Computed properties of Lu2Pd2Sn (P4/mbm)

This crystal was modelled from Lu2Pd2Pb (P4/mbm) by replacing Pb by Sn.

How was it computed?
r2SCAN: meta-GGA DFT (VASP), gave the structure
PBEsol: plane-wave DFT (VASP), relaxed for itself
PET-OMat-S: machine-learned potential, relaxed for itself

Computing times, on virtual CPUs of a shared AMD EPYC server
Method | k-points | One run
r2SCAN (VASP) | 4×4×9 | not given
r2SCAN (GPAW) | 4×4×9 | 6.9 min on 8 CPUs
PBEsol (VASP) | 4×4×9 | not given
r2SCAN+rVV10 (VASP) | 4×4×9 | not given
PET-OMat-S | n/a | under 1 s on 1 CPU
One run is the wall time to compute the 10-atom cell from scratch, at fixed geometry with those k-points, plus any analysis of its bands, orbitals and charges, which differs between methods.

The density of states is a broadened average over interpolated bands, and can be 20% or more from the value at the Fermi level itself.

What does the calculation predict?
Formation energy (eV/atom): r2SCAN gives −0.951, PBEsol gives −0.918, PET-OMat-S gives −0.942
Volume per atom (Å³): r2SCAN gives 20.87, PBEsol gives 20.34, PET-OMat-S gives 21.09
Bulk modulus (GPa): PET-OMat-S gives 91
Density of states at E_F (states/eV per atom): r2SCAN gives 0.46, PBEsol gives 0.51

It has no band gap in r2SCAN.

What is known of its stability?
At 0 K, PET-OMat-S finds no imaginary vibration in a supercell of 20 atoms.

Where are the atoms?
The crystal is tetragonal (P4/mbm). Its primitive cell in JSON:
{"lattice_angstrom": [[7.5903, 0.0, 0.0], [0.0, 7.5903, 0.0], [0.0, 0.0, 3.6232]], "species": ["Pd", "Pd", "Pd", "Pd", "Lu", "Lu", "Lu", "Lu", "Sn", "Sn"], "fractional": [[0.3715, 0.8715, 0.0], [0.1285, 0.3715, 0.0], [0.8715, 0.6285, 0.0], [0.6285, 0.1285, 0.0], [0.1708, 0.6708, 0.5], [0.3292, 0.1708, 0.5], [0.6708, 0.8292, 0.5], [0.8292, 0.3292, 0.5], [0.0, 0.0, 0.0], [0.5, 0.5, 0.0]]}